Crystal record: Hf4ZnSn (P4/mmm)

This crystal was derived from Hf2Sn (I4/mmm) by making a 1 + 1 superlattice of Sn and Zn (001) planes.

Structure relaxed by r2SCAN in our DFT code. Relaxed separately: the hybrid HSE06 (our DFT code), PBEsol (our DFT code) and the machine-learned potential MACE-MPA-0.

Computing times, on virtual CPUs of a shared AMD EPYC server
Method | k-points | One run
r2SCAN (our DFT code) | 11×11×4 | 53 s on 1 CPU
r2SCAN (VASP) | 11×11×4 | not given
PBEsol (our DFT code) | 11×11×4 | 34 s on 1 CPU
SCAN (GPAW) | 11×11×4 | not given
HSE06 (our DFT code) | 10×10×4 | 38 s on 8 CPUs
HSEsol (our DFT code) | 10×10×4 | 38 s on 8 CPUs
MACE-MPA-0 | n/a | under 1 s on 1 CPU
One run is the wall time to compute the 6-atom cell from scratch, at fixed geometry with those k-points, plus any analysis of its bands, orbitals and charges, which differs between methods.

The cell's proportions changed by 47% as it relaxed. HSE06 tends to make a metal's bands too wide and its moments too large, so a GGA is often nearer to measurement. The density of states is a broadened average over interpolated bands, and can be 20% or more from the value at the Fermi level itself.

Tetragonal, P4/mmm (No. 123), with a = 3.201 Å, c = 12.224 Å
Zn 1a (0, 0, 0)
Sn 1d (1/2, 1/2, 1/2)
Hf 2g (0, 0, 0.3161), 2h (1/2, 1/2, 0.1442)

Property | r2SCAN | HSE06 | PBEsol | MACE-MPA-0
Formation energy (eV/atom) | −0.199 | −0.205 | −0.210 | −0.190
Volume per atom (Å³) | 20.88 | 21.20 | 20.35 | 20.92
Bulk modulus (GPa) | n/a | n/a | 112 | 90
Density of states within 0.4 eV of E_F (states/eV per atom) | 0.56 | 0.43 | 0.67 | n/a
Shear modulus (GPa) | n/a | n/a | 43 | 28
Debye temperature from elasticity (K) | n/a | n/a | 229 | 186

It has no band gap in r2SCAN, and the states at the Fermi level are mainly Hf d. It has none in HSE06 or HSEsol either.

At 0 K, PBEsol finds no imaginary vibration at the zone centre.